Relaxed structures: ZnS

The amount of P in ZnS was varied, by putting it in place of one S atom (site 3 of 4) in cells of 48 and 16 atoms. In each cell the atoms and the lattice relaxed.

P substituting for S (site 3 of 4) in ZnS (P63mc), 4.17% P, relaxed in r2SCAN (VASP):
{"group": "P31m", "cell": {"a": 6.584, "c": 24.992}, "sites": [["P", "1a", 0, 0, 0.2173], ["S", "1a", 0, 0, 0.469], ["S", "1a", 0, 0, 0.8435], ["S", "2b", "1/3", "2/3", 0.2186], ["S", "2b", "1/3", "2/3", 0.4694], ["S", "2b", "1/3", "2/3", 0.8436], ["S", "3c", 0, 0.3328, 0.9681], ["S", "3c", 0, 0.3334, 0.7186], ["S", "3c", 0, 0.3348, 0.3445], ["S", "3c", 0, 0.6657, 0.0925], ["S", "3c", 0, 0.6667, 0.5939], ["Zn", "1a", 0, 0, 0.1258], ["Zn", "1a", 0, 0, 0.3755], ["Zn", "1a", 0, 0, 0.7502], ["Zn", "2b", "1/3", "2/3", 0.1243], ["Zn", "2b", "1/3", "2/3", 0.376], ["Zn", "2b", "1/3", "2/3", 0.7502], ["Zn", "3c", 0, 0.3277, 0.2506], ["Zn", "3c", 0, 0.3333, 0.875], ["Zn", "3c", 0, 0.3334, 0.6253], ["Zn", "3c", 0, 0.666, 0.9994], ["Zn", "3c", 0, 0.6669, 0.5006]]}

P substituting for S (site 3 of 4) in ZnS (P63mc), 4.17% P, relaxed in PBEsol (VASP):
{"group": "P31m", "cell": {"a": 6.552, "c": 24.853}, "sites": [["P", "1a", 0, 0, 0.2175], ["S", "1a", 0, 0, 0.4688], ["S", "1a", 0, 0, 0.8433], ["S", "2b", "1/3", "2/3", 0.2188], ["S", "2b", "1/3", "2/3", 0.4696], ["S", "2b", "1/3", "2/3", 0.8435], ["S", "3c", 0, 0.3327, 0.968], ["S", "3c", 0, 0.3334, 0.7185], ["S", "3c", 0, 0.3351, 0.3446], ["S", "3c", 0, 0.6658, 0.0926], ["S", "3c", 0, 0.6668, 0.5939], ["Zn", "1a", 0, 0, 0.1257], ["Zn", "1a", 0, 0, 0.3752], ["Zn", "1a", 0, 0, 0.7499], ["Zn", "2b", "1/3", "2/3", 0.1246], ["Zn", "2b", "1/3", "2/3", 0.3763], ["Zn", "2b", "1/3", "2/3", 0.75], ["Zn", "3c", 0, 0.3282, 0.2508], ["Zn", "3c", 0, 0.3332, 0.8748], ["Zn", "3c", 0, 0.3335, 0.6252], ["Zn", "3c", 0, 0.6658, 0.9995], ["Zn", "3c", 0, 0.6673, 0.5006]]}

P substituting for S (site 3 of 4) in ZnS (P63mc), 12.5% P, relaxed in r2SCAN (VASP):
16
Lattice="-1.893 3.2788 0 -1.893 -3.2788 0 0 0 25.2215" pbc="T T T"
S 0 0 2.267
Zn -1.893 -1.093 3.114
P -1.893 -1.093 5.449
Zn -1.893 1.093 6.41
S -1.893 1.093 8.741
Zn -1.893 -1.093 9.545
S -1.893 -1.093 11.87
Zn 0 0 12.666
S 0 0 14.992
Zn -1.893 1.093 15.789
S -1.893 1.093 18.114
Zn -1.893 -1.093 18.916
S -1.893 -1.093 21.245
Zn -1.893 1.093 22.044
S -1.893 1.093 24.368
Zn 0 0 25.17

P substituting for S (site 3 of 4) in ZnS (P63mc), 12.5% P, relaxed in PBEsol (VASP):
16
Lattice="-1.8824 3.2604 0 -1.8824 -3.2604 0 0 0 25.0952" pbc="T T T"
S 0 0 2.255
Zn -1.882 -1.087 3.097
P -1.882 -1.087 5.42
Zn -1.882 1.087 6.379
S -1.882 1.087 8.697
Zn -1.882 -1.087 9.495
S -1.882 -1.087 11.81
Zn 0 0 12.601
S 0 0 14.917
Zn -1.882 1.087 15.71
S -1.882 1.087 18.025
Zn -1.882 -1.087 18.822
S -1.882 -1.087 21.14
Zn -1.882 1.087 21.936
S -1.882 1.087 24.247
Zn 0 0 25.044
